Relaxed structures: Sc2S3

In Sc2S3, one S atom in 24 (site 1 of 2) was replaced by C or Sn. All runs used one cell of 40 atoms, in which the atoms and the lattice relaxed.

Sc2S3 (Fddd), relaxed in r2SCAN+D3(BJ)-ATM:
{"group": "Fddd", "origin": 2, "cell": {"a": 7.372, "b": 10.362, "c": 22.006}, "sites": [["S", "16e", 0.1169, 0.375, 0.875], ["S", "32h", 0.1176, 0.3712, 0.706], ["Sc", "16g", 0.125, 0.125, 0.3727], ["Sc", "16g", 0.125, 0.125, 0.5414]]}

C substituting for S (site 1 of 2) in Sc2S3 (Fddd), 1 in 24, relaxed in HSE06:
40
Lattice="-7.3668 0 0 0 10.2677 -0.0157 0 5.1508 -11.204" pbc="T T T"
Sc -1.775 7.718 -11.18
Sc -5.522 7.728 -11.078
S -7.276 12.833 -9.474
S -3.654 12.866 -9.519
S -3.595 7.685 -9.381
Sc -3.632 5.151 -9.339
S -0.056 7.761 -9.343
Sc -0.021 10.302 -9.312
Sc -5.368 12.817 -7.743
S -5.467 5.123 -7.499
S -5.599 10.253 -7.45
S -1.931 5.115 -7.355
Sc -1.945 7.738 -7.402
S -1.776 10.329 -7.337
Sc -7.343 5.178 -5.679
S -6.623 2.575 -5.602
C -4.711 2.575 -5.602
Sc -3.833 4.843 -5.589
S -3.664 7.709 -5.61
S -0.105 7.709 -5.61
Sc -3.833 10.576 -5.63
Sc -7.343 10.24 -5.54
S -1.776 5.089 -3.883
S -1.931 10.304 -3.865
S -5.599 5.166 -3.77
Sc -1.945 7.681 -3.818
S -5.467 10.295 -3.721
Sc -5.368 2.602 -3.477
Sc -0.021 5.117 -1.908
S -0.056 7.657 -1.877
Sc -3.632 10.268 -1.881
S -3.595 7.733 -1.838
S -7.276 2.585 -1.746
S -3.654 2.553 -1.701
Sc -5.522 7.69 -0.141
S -5.398 0 0
S -1.872 0 0
S -5.618 5.134 -0.008
S -1.758 5.134 -0.008
Sc -1.775 7.701 -0.039

C substituting for S (site 1 of 2) in Sc2S3 (Fddd), 1 in 24, relaxed in PBEsol:
40
Lattice="-7.2796 0 0 0 10.1244 -0.016 0 5.0794 -11.0758" pbc="T T T"
Sc -5.457 7.62 -10.95
Sc -1.754 7.612 -11.034
S -7.214 12.682 -9.356
S -3.592 12.66 -9.403
Sc -3.592 5.076 -9.229
S -3.572 7.602 -9.249
S -0.037 7.629 -9.209
Sc -0.019 10.162 -9.198
Sc -5.314 12.638 -7.676
S -5.415 5.076 -7.427
S -5.516 10.088 -7.379
S -1.887 5.026 -7.291
Sc -1.911 7.629 -7.326
S -1.771 10.207 -7.27
Sc -7.26 5.101 -5.611
Sc -3.775 10.423 -5.562
S -6.559 2.54 -5.538
C -4.676 2.54 -5.538
Sc -3.775 4.781 -5.529
S -3.638 7.602 -5.546
S -0.072 7.602 -5.546
Sc -7.26 10.103 -5.481
S -1.771 4.996 -3.822
Sc -1.911 7.575 -3.766
S -1.887 10.178 -3.8
S -5.516 5.116 -3.712
S -5.415 10.128 -3.665
Sc -5.314 2.566 -3.415
Sc -0.019 5.042 -1.894
S -0.037 7.575 -1.883
Sc -3.592 10.128 -1.863
S -3.572 7.601 -1.843
S -7.214 2.522 -1.736
S -3.592 2.544 -1.689
Sc -5.457 7.584 -0.141
Sc -1.754 7.592 -0.057
S -5.359 0 0
S -1.831 0 0
S -5.529 5.062 -0.008
S -1.758 5.062 -0.008

C substituting for S (site 1 of 2) in Sc2S3 (Fddd), 1 in 24, relaxed in r2SCAN:
40
Lattice="-7.3694 0 0 0 10.2733 -0.0144 0 5.1522 -11.2156" pbc="T T T"
Sc -1.779 7.722 -11.191
Sc -5.525 7.731 -11.089
S -7.287 12.843 -9.48
S -3.653 12.867 -9.52
S -3.602 7.693 -9.385
Sc -3.635 5.152 -9.345
S -0.053 7.759 -9.35
Sc -0.019 10.306 -9.317
Sc -5.376 12.825 -7.756
S -5.47 5.133 -7.509
S -5.594 10.254 -7.463
S -1.923 5.111 -7.368
Sc -1.942 7.74 -7.415
S -1.78 10.339 -7.35
Sc -7.344 5.181 -5.683
S -6.637 2.576 -5.608
C -4.716 2.576 -5.608
Sc -3.828 4.848 -5.594
S -3.664 7.713 -5.615
S -0.098 7.713 -5.615
Sc -3.828 10.577 -5.636
Sc -7.344 10.245 -5.547
S -1.78 5.086 -3.881
S -1.923 10.315 -3.862
S -5.594 5.171 -3.767
Sc -1.942 7.685 -3.816
S -5.47 10.293 -3.721
Sc -5.376 2.601 -3.474
Sc -0.019 5.119 -1.913
S -0.053 7.667 -1.88
Sc -3.635 10.274 -1.885
S -7.287 2.583 -1.751
S -3.602 7.733 -1.845
S -3.653 2.559 -1.71
Sc -5.525 7.695 -0.141
S -5.405 0 0
S -1.871 0 0
S -5.614 5.137 -0.007
S -1.762 5.137 -0.007
Sc -1.779 7.704 -0.039

C substituting for S (site 1 of 2) in Sc2S3 (Fddd), 1 in 24, relaxed in r2SCAN+D3(BJ)-ATM:
40
Lattice="-7.3264 0 0 0 10.2097 -0.015 0 5.121 -11.1677" pbc="T T T"
Sc -1.768 7.674 -11.136
Sc -5.492 7.683 -11.043
S -3.624 12.777 -9.477
S -7.253 12.775 -9.433
Sc -3.614 5.119 -9.303
S -3.589 7.656 -9.335
S -0.046 7.701 -9.299
Sc -0.02 10.244 -9.276
Sc -5.347 12.744 -7.728
S -5.445 5.111 -7.483
Sc -1.927 7.692 -7.384
S -5.554 10.18 -7.439
S -1.903 5.067 -7.344
S -1.777 10.289 -7.324
Sc -7.301 5.144 -5.657
S -6.607 2.56 -5.584
C -4.688 2.56 -5.584
Sc -3.802 4.821 -5.572
S -3.652 7.665 -5.591
S -0.085 7.665 -5.591
Sc -3.802 10.509 -5.611
Sc -7.301 10.187 -5.525
S -1.777 5.042 -3.858
Sc -1.927 7.638 -3.798
S -1.903 10.264 -3.838
S -5.554 5.15 -3.744
S -5.445 10.219 -3.7
Sc -5.347 2.586 -3.455
Sc -0.02 5.086 -1.907
S -0.046 7.63 -1.884
Sc -3.614 10.211 -1.879
S -3.589 7.674 -1.847
S -7.253 2.555 -1.749
S -3.624 2.554 -1.706
Sc -5.492 7.648 -0.139
S -5.384 0 0
S -1.849 0 0
S -5.573 5.105 -0.007
S -1.763 5.105 -0.007
Sc -1.768 7.657 -0.046

Sn substituting for S (site 1 of 2) in Sc2S3 (Fddd), 1 in 24, spin-polarized, relaxed in HSE06:
40
Lattice="-7.3949 0 0 0 10.6065 0.0207 0 5.281 -11.0424" pbc="T T T"
Sc -5.556 7.937 -10.982
Sc -1.872 13.234 -10.98
S -3.648 7.851 -9.258
S -0.069 8.003 -9.274
S -7.354 13.147 -9.266
Sc -3.706 5.289 -9.203
Sc -0.021 10.567 -9.201
S -3.767 13.325 -9.239
Sc -1.835 7.934 -7.364
Sc -5.609 13.231 -7.41
S -5.496 5.181 -7.284
S -1.913 5.396 -7.302
S -1.781 10.476 -7.307
S -5.647 10.672 -7.295
Sc -0.016 5.318 -5.565
Sc -3.744 10.439 -5.59
S -7.301 2.64 -5.521
Sn -3.206 2.64 -5.521
S -3.618 7.944 -5.511
S -0.066 7.944 -5.511
Sc -0.016 10.569 -5.457
Sc -3.744 5.448 -5.432
S -5.647 5.216 -3.727
S -1.781 5.411 -3.715
Sc -1.835 7.953 -3.657
S -1.913 10.491 -3.72
S -5.496 10.706 -3.738
Sc -5.609 2.657 -3.612
S -3.767 2.563 -1.783
S -7.354 2.741 -1.755
Sc -0.021 5.321 -1.821
S -3.648 8.036 -1.764
Sc -3.706 10.599 -1.819
S -0.069 7.884 -1.747
S -5.481 0 0
S -1.934 0 0
Sc -1.872 2.653 -0.042
S -5.627 5.303 0.01
S -1.804 5.303 0.01
Sc -5.556 7.95 -0.04

Sn substituting for S (site 1 of 2) in Sc2S3 (Fddd), 1 in 24, spin-polarized, relaxed in PBEsol (doubtful):
40
Lattice="-7.2853 0 0 0 10.4157 0.0553 0 5.1495 -10.8276" pbc="T T T"
Sc -5.486 7.763 -10.781
Sc -1.854 12.958 -10.745
S -0.047 7.778 -9.059
Sc -3.659 5.161 -9.021
S -3.629 7.708 -9.048
Sc -0.022 10.33 -9.005
S 0 12.908 -9.016
S -3.683 13.016 -8.944
S -1.875 5.196 -7.157
Sc -1.824 7.76 -7.224
S -1.78 10.293 -7.178
S -5.526 10.436 -7.159
Sc -5.571 12.972 -7.248
S -5.421 5.081 -7.14
Sc -3.678 10.222 -5.467
Sn -2.872 2.575 -5.414
S -0.002 2.575 -5.414
Sc -7.284 5.232 -5.423
S -3.618 7.783 -5.386
S -0.043 7.783 -5.386
Sc -3.678 5.343 -5.305
Sc -7.284 10.333 -5.349
S -5.526 5.129 -3.614
S -1.78 5.272 -3.594
S -1.875 10.369 -3.616
S -5.421 10.484 -3.632
Sc -5.571 2.593 -3.524
Sc -1.824 7.805 -3.548
S -3.683 2.549 -1.828
S 0 2.657 -1.756
Sc -0.022 5.235 -1.767
Sc -3.659 10.404 -1.751
S -0.047 7.787 -1.714
S -3.629 7.857 -1.725
S -5.44 0 0
S -1.876 0 0
Sc -1.854 2.607 -0.027
S -5.502 5.208 0.028
S -1.817 5.208 0.028
Sc -5.486 7.802 0.009

Sn substituting for S (site 1 of 2) in Sc2S3 (Fddd), 1 in 24, spin-polarized, relaxed in r2SCAN:
40
Lattice="-7.3866 0 0 0 10.6075 0.0187 0 5.2836 -11.0554" pbc="T T T"
Sc -5.552 7.941 -10.997
Sc -1.872 13.237 -10.997
S -3.651 7.86 -9.263
S -0.062 8.001 -9.278
S -7.353 13.157 -9.273
Sc -3.701 5.292 -9.214
Sc -0.021 10.569 -9.209
S -3.755 13.323 -9.244
Sc -1.836 7.938 -7.379
Sc -5.609 13.237 -7.432
S -5.495 5.189 -7.297
S -1.905 5.391 -7.318
S -1.786 10.487 -7.321
S -5.63 10.675 -7.307
Sc -0.014 5.324 -5.571
Sc -3.739 10.435 -5.592
S -7.301 2.642 -5.528
Sn -3.184 2.642 -5.528
S -3.622 7.946 -5.518
S -0.061 7.946 -5.518
Sc -0.014 10.567 -5.466
Sc -3.739 5.456 -5.445
S -5.63 5.216 -3.73
S -1.786 5.404 -3.716
Sc -1.836 7.953 -3.658
S -1.905 10.501 -3.719
S -5.495 10.702 -3.74
Sc -5.609 2.654 -3.605
S -3.755 2.568 -1.792
S -7.353 2.734 -1.764
Sc -0.021 5.323 -1.828
S -0.062 7.89 -1.758
S -3.651 8.031 -1.774
Sc -3.701 10.599 -1.823
S -5.482 0 0
S -1.925 0 0
Sc -1.872 2.655 -0.039
S -5.614 5.304 0.009
S -1.808 5.304 0.009
Sc -5.552 7.95 -0.04

Sn substituting for S (site 1 of 2) in Sc2S3 (Fddd), 1 in 24, spin-polarized, relaxed in r2SCAN+D3(BJ)-ATM:
40
Lattice="-7.3289 0 0 0 10.5496 0.0168 0 5.2566 -11.0043" pbc="T T T"
Sc -5.51 7.9 -10.953
Sc -1.857 13.166 -10.953
Sc -3.673 5.266 -9.173
S -3.634 7.828 -9.212
S -0.051 7.95 -9.226
Sc -0.021 10.513 -9.168
S -7.306 13.097 -9.219
S -3.715 13.243 -9.191
Sc -5.563 13.167 -7.399
S -5.463 5.17 -7.273
S -1.88 5.352 -7.295
Sc -1.825 7.896 -7.347
S -1.783 10.44 -7.296
S -5.574 10.613 -7.282
Sc -3.71 10.379 -5.559
S -7.273 2.628 -5.502
Sn -3.12 2.628 -5.502
Sc -0.014 5.3 -5.54
S -3.611 7.903 -5.494
S -0.048 7.903 -5.494
Sc -3.71 5.428 -5.428
Sc -0.014 10.506 -5.447
S -5.574 5.194 -3.706
S -1.783 5.366 -3.691
S -1.88 10.454 -3.693
S -5.463 10.636 -3.714
Sc -5.563 2.639 -3.588
Sc -1.825 7.91 -3.64
S -3.715 2.563 -1.797
S -7.306 2.71 -1.768
Sc -0.021 5.294 -1.82
S -0.051 7.856 -1.761
S -3.634 7.978 -1.776
Sc -3.673 10.54 -1.814
S -5.455 0 0
S -1.894 0 0
Sc -1.857 2.64 -0.035
S -5.555 5.275 0.008
S -1.809 5.275 0.008
Sc -5.51 7.906 -0.034
